Orthorhombic AlIn2GaTe4 from first principles

AlIn2GaTe4 was modelled from In3GaTe4 (I-42m; itself made from InTe by substitution) by replacing 33.3% of the In by Al in an ordered pattern.

How was it computed?
Structure relaxed by PBEsol in the program VASP. Relaxed separately: the machine-learned potential PET-MAD-S 1.6 and r2SCAN (VASP).

Computing times, on virtual CPUs of a shared server
Method | k-points | One run
PBEsol (VASP) | 5×5×5 | 5 min on 1 CPU
r2SCAN (VASP) | 5×5×5 | 3.3 min on 8 CPUs
HSE03 (VASP) | 3×3×3 | 14 min on 4 CPUs
PET-MAD-S 1.6 | n/a | under 1 s on 1 CPU
One run is the wall time to compute the 8-atom cell from scratch, at fixed geometry with those k-points, plus any analysis of its bands, orbitals and charges, which differs between methods.

A machine-learned potential finds that this structure, once disturbed, distorts and gains at least 52 meV per atom.

What does the calculation predict?
Property | Method and value
Formation energy (eV/atom) | PBEsol gives −0.150, PET-MAD-S 1.6 gives −0.233, r2SCAN gives −0.215
Volume per atom (Å³) | PBEsol gives 28.10, PET-MAD-S 1.6 gives 30.34, r2SCAN gives 30.84

It has no band gap in PBEsol.

What is known of its stability?
At 0 K, PBEsol finds it unstable, with imaginary vibration at the zone centre (down to 51i cm⁻¹).

Where are the atoms?
The crystal is orthorhombic, I222 (No. 23), with a = 6.861 Å, b = 8.059 Å, c = 8.132 Å. Its sites are Ga 2a (0, 0, 0); Al 2d (0, 1/2, 0); In 2c (0, 0, 1/2), 2b (1/2, 0, 0); Te 8k (0.267, 0.310, 0.315). Ga has 4 Te at 2.67 Å.